Relaxed structures: Na4ZnP2

In Na4ZnP2, every Zn atom was replaced by Cu, Cd, Sn or Hg. Each began in the structure of Na4ZnP2, and the atoms and the lattice relaxed within its symmetry.

Na4ZnP2 (R-3m), relaxed in r2SCAN (VASP):
{"group": "R-3m", "cell": {"a": 4.957, "c": 24.4}, "sites": [["Na", "6c", 0, 0, 0.208], ["Na", "6c", 0, 0, 0.3969], ["P", "6c", 0, 0, 0.0897], ["Zn", "3a", 0, 0, 0]]}

Na4CuP2 (R-3m), relaxed in PBEsol (Quantum ESPRESSO):
{"group": "R-3m", "cell": {"a": 4.848, "c": 24.382}, "sites": [["Cu", "3a", 0, 0, 0], ["Na", "6c", 0, 0, 0.2068], ["Na", "6c", 0, 0, 0.3827], ["P", "6c", 0, 0, 0.0874]]}

Na4SnP2 (R-3m), unstable to distortion according to a learned potential, relaxed in r2SCAN (VASP):
{"group": "R-3m", "cell": {"a": 4.886, "c": 26.344}, "sites": [["Na", "6c", 0, 0, 0.2069], ["Na", "6c", 0, 0, 0.3978], ["P", "6c", 0, 0, 0.0954], ["Sn", "3a", 0, 0, 0]]}

Na4SnP2 (R-3m), unstable to distortion according to a learned potential, relaxed in PBEsol (Quantum ESPRESSO):
{"group": "R-3m", "cell": {"a": 4.883, "c": 26.371}, "sites": [["Na", "6c", 0, 0, 0.2069], ["Na", "6c", 0, 0, 0.3979], ["P", "6c", 0, 0, 0.0952], ["Sn", "3a", 0, 0, 0]]}
